Relaxed structures: Ge10SiC

Hydrostatic pressure was applied to Ge10SiC. The atoms and the lattice relaxed at each pressure.

Ge10SiC (Cm), relaxed in PBEsol:
{"group": "Cm", "cell": {"a": 14.352, "b": 3.855, "c": 9.238, "beta": 106.19}, "sites": [["C", "2a", 0.0919, 0, 0.2471], ["Ge", "2a", 0.0383, 0, 0.6245], ["Ge", "2a", 0.0789, 0.5, 0.1288], ["Ge", "2a", 0.1945, 0.5, 0.9756], ["Ge", "2a", 0.226, 0, 0.4016], ["Ge", "2a", 0.2489, 0.5, 0.571], ["Ge", "2a", 0.2969, 0, 0.0302], ["Ge", "2a", 0.3715, 0, 0.2963], ["Ge", "2a", 0.4111, 0.5, 0.7494], ["Ge", "2a", 0.4282, 0, 0.915], ["Ge", "2a", 0.4824, 0.5, 0.3511], ["Si", "2a", 0.1314, 0.5, 0.7095]]}

Ge10SiC (Cm), relaxed in HSE06:
{"group": "Cm", "cell": {"a": 14.399, "b": 3.856, "c": 9.257, "beta": 106.03}, "sites": [["C", "2a", 0.0921, 0, 0.248], ["Ge", "2a", 0.0385, 0, 0.6256], ["Ge", "2a", 0.0784, 0.5, 0.1247], ["Ge", "2a", 0.1957, 0.5, 0.9744], ["Ge", "2a", 0.226, 0, 0.4021], ["Ge", "2a", 0.249, 0.5, 0.5708], ["Ge", "2a", 0.2972, 0, 0.0321], ["Ge", "2a", 0.3719, 0, 0.2968], ["Ge", "2a", 0.4107, 0.5, 0.7494], ["Ge", "2a", 0.427, 0, 0.9145], ["Ge", "2a", 0.4822, 0.5, 0.3526], ["Si", "2a", 0.1313, 0.5, 0.7091]]}

Ge10SiC (Cm), at 1 GPa, relaxed in r2SCAN:
{"group": "Cm", "cell": {"a": 14.334, "b": 3.839, "c": 9.214, "beta": 106.14}, "sites": [["C", "2a", 0.0921, 0, 0.2479], ["Ge", "2a", 0.0381, 0, 0.6257], ["Ge", "2a", 0.0786, 0.5, 0.1249], ["Ge", "2a", 0.1953, 0.5, 0.9741], ["Ge", "2a", 0.2267, 0, 0.4024], ["Ge", "2a", 0.2492, 0.5, 0.5709], ["Ge", "2a", 0.2971, 0, 0.0317], ["Ge", "2a", 0.3717, 0, 0.2967], ["Ge", "2a", 0.4107, 0.5, 0.7498], ["Ge", "2a", 0.4271, 0, 0.9148], ["Ge", "2a", 0.4819, 0.5, 0.3527], ["Si", "2a", 0.1314, 0.5, 0.7086]]}

Ge10SiC (Cm), at 1 GPa, relaxed in PBEsol:
{"group": "Cm", "cell": {"a": 14.295, "b": 3.838, "c": 9.2, "beta": 106.22}, "sites": [["C", "2a", 0.0919, 0, 0.2467], ["Ge", "2a", 0.0383, 0, 0.6243], ["Ge", "2a", 0.0788, 0.5, 0.129], ["Ge", "2a", 0.1943, 0.5, 0.9759], ["Ge", "2a", 0.2261, 0, 0.4016], ["Ge", "2a", 0.249, 0.5, 0.571], ["Ge", "2a", 0.2969, 0, 0.0301], ["Ge", "2a", 0.3715, 0, 0.2965], ["Ge", "2a", 0.4111, 0.5, 0.7493], ["Ge", "2a", 0.4283, 0, 0.9151], ["Ge", "2a", 0.4824, 0.5, 0.3509], ["Si", "2a", 0.1315, 0.5, 0.7096]]}

Ge10SiC (Cm), at 1 GPa, relaxed in HSE06:
{"group": "Cm", "cell": {"a": 14.345, "b": 3.839, "c": 9.221, "beta": 106.05}, "sites": [["C", "2a", 0.0921, 0, 0.2477], ["Ge", "2a", 0.0385, 0, 0.6254], ["Ge", "2a", 0.0784, 0.5, 0.1249], ["Ge", "2a", 0.1955, 0.5, 0.9746], ["Ge", "2a", 0.2261, 0, 0.4021], ["Ge", "2a", 0.249, 0.5, 0.5709], ["Ge", "2a", 0.2972, 0, 0.032], ["Ge", "2a", 0.3719, 0, 0.297], ["Ge", "2a", 0.4107, 0.5, 0.7493], ["Ge", "2a", 0.4271, 0, 0.9146], ["Ge", "2a", 0.4821, 0.5, 0.3524], ["Si", "2a", 0.1313, 0.5, 0.7092]]}

Ge10SiC (Cm), at 2 GPa, relaxed in r2SCAN:
{"group": "Cm", "cell": {"a": 14.282, "b": 3.824, "c": 9.179, "beta": 106.15}, "sites": [["C", "2a", 0.0921, 0, 0.2475], ["Ge", "2a", 0.0381, 0, 0.6255], ["Ge", "2a", 0.0786, 0.5, 0.1251], ["Ge", "2a", 0.1952, 0.5, 0.9743], ["Ge", "2a", 0.2268, 0, 0.4023], ["Ge", "2a", 0.2493, 0.5, 0.5709], ["Ge", "2a", 0.2971, 0, 0.0316], ["Ge", "2a", 0.3717, 0, 0.2969], ["Ge", "2a", 0.4108, 0.5, 0.7497], ["Ge", "2a", 0.4272, 0, 0.9149], ["Ge", "2a", 0.4819, 0.5, 0.3525], ["Si", "2a", 0.1315, 0.5, 0.7087]]}

Ge10SiC (Cm), at 2 GPa, relaxed in PBEsol:
{"group": "Cm", "cell": {"a": 14.243, "b": 3.823, "c": 9.164, "beta": 106.25}, "sites": [["C", "2a", 0.0918, 0, 0.2464], ["Ge", "2a", 0.0383, 0, 0.6241], ["Ge", "2a", 0.0788, 0.5, 0.1293], ["Ge", "2a", 0.1942, 0.5, 0.9761], ["Ge", "2a", 0.2261, 0, 0.4015], ["Ge", "2a", 0.249, 0.5, 0.5711], ["Ge", "2a", 0.297, 0, 0.0299], ["Ge", "2a", 0.3714, 0, 0.2967], ["Ge", "2a", 0.4112, 0.5, 0.7492], ["Ge", "2a", 0.4285, 0, 0.9151], ["Ge", "2a", 0.4823, 0.5, 0.3507], ["Si", "2a", 0.1315, 0.5, 0.7098]]}

Ge10SiC (Cm), at 2 GPa, relaxed in HSE06:
{"group": "Cm", "cell": {"a": 14.295, "b": 3.824, "c": 9.188, "beta": 106.06}, "sites": [["C", "2a", 0.092, 0, 0.2473], ["Ge", "2a", 0.0384, 0, 0.6252], ["Ge", "2a", 0.0784, 0.5, 0.1251], ["Ge", "2a", 0.1954, 0.5, 0.9748], ["Ge", "2a", 0.2261, 0, 0.402], ["Ge", "2a", 0.2491, 0.5, 0.5709], ["Ge", "2a", 0.2972, 0, 0.0319], ["Ge", "2a", 0.3718, 0, 0.2972], ["Ge", "2a", 0.4108, 0.5, 0.7492], ["Ge", "2a", 0.4272, 0, 0.9146], ["Ge", "2a", 0.4821, 0.5, 0.3522], ["Si", "2a", 0.1314, 0.5, 0.7094]]}

Ge10SiC (Cm), at 4 GPa, relaxed in r2SCAN:
{"group": "Cm", "cell": {"a": 14.187, "b": 3.795, "c": 9.116, "beta": 106.18}, "sites": [["C", "2a", 0.092, 0, 0.247], ["Ge", "2a", 0.0381, 0, 0.6251], ["Ge", "2a", 0.0785, 0.5, 0.1255], ["Ge", "2a", 0.1948, 0.5, 0.9747], ["Ge", "2a", 0.2269, 0, 0.4022], ["Ge", "2a", 0.2494, 0.5, 0.5711], ["Ge", "2a", 0.2971, 0, 0.0314], ["Ge", "2a", 0.3715, 0, 0.2972], ["Ge", "2a", 0.4109, 0.5, 0.7495], ["Ge", "2a", 0.4274, 0, 0.9151], ["Ge", "2a", 0.4818, 0.5, 0.3521], ["Si", "2a", 0.1316, 0.5, 0.709]]}

Ge10SiC (Cm), at 4 GPa, relaxed in PBEsol:
{"group": "Cm", "cell": {"a": 14.145, "b": 3.794, "c": 9.097, "beta": 106.3}, "sites": [["C", "2a", 0.0917, 0, 0.2458], ["Ge", "2a", 0.0382, 0, 0.6237], ["Ge", "2a", 0.0788, 0.5, 0.1298], ["Ge", "2a", 0.1939, 0.5, 0.9767], ["Ge", "2a", 0.2263, 0, 0.4015], ["Ge", "2a", 0.249, 0.5, 0.5713], ["Ge", "2a", 0.297, 0, 0.0296], ["Ge", "2a", 0.3713, 0, 0.2971], ["Ge", "2a", 0.4113, 0.5, 0.749], ["Ge", "2a", 0.4287, 0, 0.9152], ["Ge", "2a", 0.4822, 0.5, 0.3502], ["Si", "2a", 0.1316, 0.5, 0.7102]]}

Ge10SiC (Cm), at 4 GPa, relaxed in HSE06:
{"group": "Cm", "cell": {"a": 14.203, "b": 3.795, "c": 9.125, "beta": 106.09}, "sites": [["C", "2a", 0.092, 0, 0.2468], ["Ge", "2a", 0.0384, 0, 0.6248], ["Ge", "2a", 0.0783, 0.5, 0.1255], ["Ge", "2a", 0.1951, 0.5, 0.9752], ["Ge", "2a", 0.2262, 0, 0.4018], ["Ge", "2a", 0.2491, 0.5, 0.5711], ["Ge", "2a", 0.2973, 0, 0.0318], ["Ge", "2a", 0.3717, 0, 0.2976], ["Ge", "2a", 0.4109, 0.5, 0.749], ["Ge", "2a", 0.4275, 0, 0.9147], ["Ge", "2a", 0.4821, 0.5, 0.3519], ["Si", "2a", 0.1315, 0.5, 0.7097]]}
